Ta2MoGa (Fm-3m)

This crystal was modelled from Ta2MoZn (Fm-3m; itself made from Ta2MoRu by substitution) by replacing Zn by Li, then replacing Li by Ga.

We optimised the atoms and lattice with plane-wave PBEsol in GPAW, keeping the symmetry. For comparison we relaxed it with the machine-learned potential PET-OMat-S and PBE (our DFT code).

Computing times, on virtual CPUs of a shared Intel Xeon (Granite Rapids) server
Method | k-points | One run
PBEsol (GPAW) | 11×11×11 | not given
PBE (our DFT code) | 11×11×11 | 6.7 s on 1 CPU
r2SCAN (our DFT code) | 11×11×11 | 18 s on 1 CPU
PET-OMat-S | n/a | under 1 s on 1 CPU
One run is the wall time to compute the 4-atom cell from scratch, at fixed geometry with those k-points, plus any analysis of its bands, orbitals and charges, which differs between methods.

A machine-learned potential finds that this structure, once disturbed, distorts and gains at least 42 meV per atom. The density of states is a broadened average over interpolated bands, and can be 20% or more from the value at the Fermi level itself. The Fermi velocity is from interpolated bands, which at times puts it 10 to 20% too low.

data_Ta2MoGa
_symmetry_space_group_name_H-M 'Fm-3m'
_symmetry_Int_Tables_number 225
_cell_length_a 6.393
_cell_length_b 6.393
_cell_length_c 6.393
_cell_angle_alpha 90
_cell_angle_beta 90
_cell_angle_gamma 90
loop_
_atom_site_label
_atom_site_fract_x
_atom_site_fract_y
_atom_site_fract_z
Ga1 0 0 0
Mo1 0 0 0.5
Ta1 0.25 0.25 0.25

Formation energy (eV/atom): PBEsol gives 0.000, PET-OMat-S gives 0.003, PBE gives 0.013
Volume per atom (Å³): PBEsol gives 16.33, PET-OMat-S gives 16.82, PBE gives 16.80
Density of states at E_F (states/eV per atom): PBEsol gives 1.32, PBE gives 1.37
Highest phonon at Γ (cm⁻¹): PET-OMat-S gives 203, PBE gives 202
Mean Fermi velocity (10⁵ m/s): PBEsol gives 2.8, PBE gives 2.7

It has no band gap in PBEsol, and the states at the Fermi level are mainly Ta d.

At 0 K, PBE finds no imaginary vibration at the zone centre, though PET-OMat-S finds it unstable against strain.